Relaxed structures from a DFT study of InGaZnO4 (R3m) with Al on 25% of the In sites (3.1×10²¹ cm⁻³); crystal with Ga and Zn in separate layers, periodic array of neutral dopants, at the undoped r2SCAN lattice

They can include metastable forms, forms that only their symmetry keeps from distorting, and reference structures, such as a clean host or a free molecule. Many lattices were held, and may come from another functional.

A doped cell (AlGa4In3Zn4O16), relaxed in r2SCAN on the undoped crystal's lattice:
{"group": "R3m", "cell": {"a": 6.621, "c": 25.765}, "sites": [["Al", "3a", 0, 0, 0.7849], ["Ga", "3a", 0, 0, 0.5675], ["Ga", "9b", 0.0024, 0.5012, 0.568], ["In", "9b", 0.0012, 0.5006, 0.7855], ["O", "3a", 0, 0, 0.0783], ["O", "3a", 0, 0, 0.4908], ["O", "3a", 0, 0, 0.643], ["O", "3a", 0, 0, 0.9081], ["O", "9b", 0.0024, 0.5012, 0.8991], ["O", "9b", 0.0317, 0.5159, 0.4914], ["O", "9b", 0.1698, 0.3396, 0.9794], ["O", "9b", 0.1819, 0.3638, 0.4129], ["Zn", "3a", 0, 0, 0.9995], ["Zn", "9b", 0.1687, 0.3374, 0.3364]]}
